Pt5SSe8Te (P3m1)

The starting structure is that of PtSe2 (P-3m1), with 1/10 of the Se replaced by S and 1/10 of the Se replaced by Te in one ordered arrangement.

Method
VASP relaxed the cell in r2SCAN+D3(BJ), with PBE PAW potentials (S, Se, Te, Pt), a 450 eV cutoff, Gaussian smearing of 0.1 eV. A copy was also relaxed with rev-vdW-DF2 (VASP).

Computing times, on virtual CPUs of a shared Intel Xeon server
Method | k-points | One run
r2SCAN+D3(BJ) (VASP) | 10×10×1 | not given
r2SCAN+D3(BJ) (GPAW) | 10×10×1 | 3.3 min on 8 CPUs
rev-vdW-DF2 (VASP) | 10×10×1 | not given
r2SCAN+rVV10 (VASP) | 10×10×1 | not given
One run is the wall time to compute the 15-atom cell from scratch, at fixed geometry with those k-points, plus any analysis of its bands, orbitals and charges, which differs between methods.

The formation energy's elemental references include the S8 molecule. The density of states is a broadened average over interpolated bands, and can be 20% or more from the value at the Fermi level itself.

Properties
Property | r2SCAN+D3(BJ) | rev-vdW-DF2
Formation energy (eV/atom) | −0.432 | −0.373
Volume per atom (Å³) | 21.05 | 20.65
Density of states within 0.4 eV of E_F (states/eV per atom) | 0.24 | 0.31

It has no band gap in r2SCAN+D3(BJ), and the states at the Fermi level are mainly Pt d and Se p.

Structure
The crystal is trigonal (P3m1). Its primitive cell in extended XYZ format, in Å:
15
Lattice="1.8723 -3.2428 0 1.8723 3.2428 0 0 0 26.0021" pbc="T T T"
S 1.872 -1.081 11.573
Se 1.872 1.081 3.971
Se 1.872 -1.081 1.393
Se 1.872 1.081 9.157
Se 1.872 -1.081 6.549
Se 1.872 1.081 14.004
Se 1.872 -1.081 16.582
Se 1.872 1.081 24.818
Se 1.872 -1.081 22.342
Te 1.872 1.081 19.531
Pt 0 0 0.104
Pt 0 0 5.26
Pt 0 0 10.424
Pt 0 0 15.293
Pt 0 0 21.011